Relaxed structures: ScNiAl2

Superlattices of ScNiAl2 and LuNiAl2 were built with (001) interfaces. Each has n planes of Sc and then n of Lu, and n was varied. Each stands free: its atoms and lattice relaxed, so the two kinds of layer share one in-plane lattice. The two pure crystals are given unstrained, in the same structure.

LuScNi2Al4 (Amm2), 1 + 1 superlattice, relaxed in PBEsol (GPAW):
{"group": "Amm2", "cell": {"a": 6.705, "b": 3.995, "c": 9.596}, "sites": [["Al", "4c", 0.2017, 0, 0.6472], ["Al", "4c", 0.3047, 0, 0.3513], ["Lu", "2a", 0, 0, 0.9341], ["Ni", "2a", 0, 0, 0.2139], ["Ni", "2b", 0.5, 0, 0.7893], ["Sc", "2b", 0.5, 0, 0.0657]]}

LuScNi2Al4 (C2/m), 2 + 2 superlattice, relaxed in PBEsol (GPAW):
{"group": "C2/m", "cell": {"a": 9.567, "b": 4.008, "c": 13.409, "beta": 90.01}, "sites": [["Al", "4i", 0.1471, 0.5, 0.0245], ["Al", "4i", 0.1476, 0.5, 0.2203], ["Al", "4i", 0.1494, 0.5, 0.7281], ["Al", "4i", 0.1499, 0.5, 0.5272], ["Lu", "4i", 0.0646, 0, 0.3728], ["Ni", "4i", 0.2079, 0, 0.123], ["Ni", "4i", 0.2151, 0, 0.6268], ["Sc", "4i", 0.0671, 0, 0.8773]]}

LuNiAl2 (Cmcm), relaxed in r2SCAN (VASP):
{"group": "Cmcm", "cell": {"a": 4.009, "b": 9.873, "c": 6.778}, "sites": [["Al", "8f", 0, 0.3463, 0.5536], ["Lu", "4c", 0, 0.063, 0.75], ["Ni", "4c", 0, 0.2143, 0.25]]}

LuNiAl2 (Cmcm), relaxed in PBEsol (GPAW):
{"group": "Cmcm", "cell": {"a": 4.002, "b": 9.764, "c": 6.771}, "sites": [["Al", "8f", 0, 0.3494, 0.5528], ["Lu", "4c", 0, 0.0643, 0.75], ["Ni", "4c", 0, 0.2143, 0.25]]}
